Relaxed structures: WMoTa2S8

Hydrostatic pressure was applied to WMoTa2S8. The atoms and the lattice relaxed at each pressure.

WMoTa2S8 (P3m1), at 1 GPa, relaxed in PBE+D3(BJ) (VASP):
{"group": "P3m1", "cell": {"a": 3.217, "c": 23.757}, "sites": [["Mo", "1a", 0, 0, 0.1255], ["S", "1a", 0, 0, 0.309], ["S", "1a", 0, 0, 0.4393], ["S", "1a", 0, 0, 0.8087], ["S", "1a", 0, 0, 0.9428], ["S", "1c", "2/3", "1/3", 0.0607], ["S", "1c", "2/3", "1/3", 0.1902], ["S", "1c", "2/3", "1/3", 0.5576], ["S", "1c", "2/3", "1/3", 0.6916], ["Ta", "1a", 0, 0, 0.6248], ["Ta", "1c", "2/3", "1/3", 0.8756], ["W", "1c", "2/3", "1/3", 0.3741]]}

WMoTa2S8 (P3m1), at 2 GPa, relaxed in PBE+D3(BJ) (VASP):
{"group": "P3m1", "cell": {"a": 3.208, "c": 23.53}, "sites": [["Mo", "1a", 0, 0, 0.1255], ["S", "1a", 0, 0, 0.3083], ["S", "1a", 0, 0, 0.44], ["S", "1a", 0, 0, 0.8081], ["S", "1a", 0, 0, 0.9435], ["S", "1c", "2/3", "1/3", 0.0601], ["S", "1c", "2/3", "1/3", 0.1909], ["S", "1c", "2/3", "1/3", 0.5569], ["S", "1c", "2/3", "1/3", 0.6923], ["Ta", "1a", 0, 0, 0.6248], ["Ta", "1c", "2/3", "1/3", 0.8757], ["W", "1c", "2/3", "1/3", 0.3741]]}

WMoTa2S8 (P3m1), at 3 GPa, relaxed in PBE+D3(BJ) (VASP):
{"group": "P3m1", "cell": {"a": 3.199, "c": 23.336}, "sites": [["Mo", "1a", 0, 0, 0.1255], ["S", "1a", 0, 0, 0.3077], ["S", "1a", 0, 0, 0.4405], ["S", "1a", 0, 0, 0.8075], ["S", "1a", 0, 0, 0.9441], ["S", "1c", "2/3", "1/3", 0.0595], ["S", "1c", "2/3", "1/3", 0.1914], ["S", "1c", "2/3", "1/3", 0.5563], ["S", "1c", "2/3", "1/3", 0.6929], ["Ta", "1a", 0, 0, 0.6248], ["Ta", "1c", "2/3", "1/3", 0.8756], ["W", "1c", "2/3", "1/3", 0.3741]]}
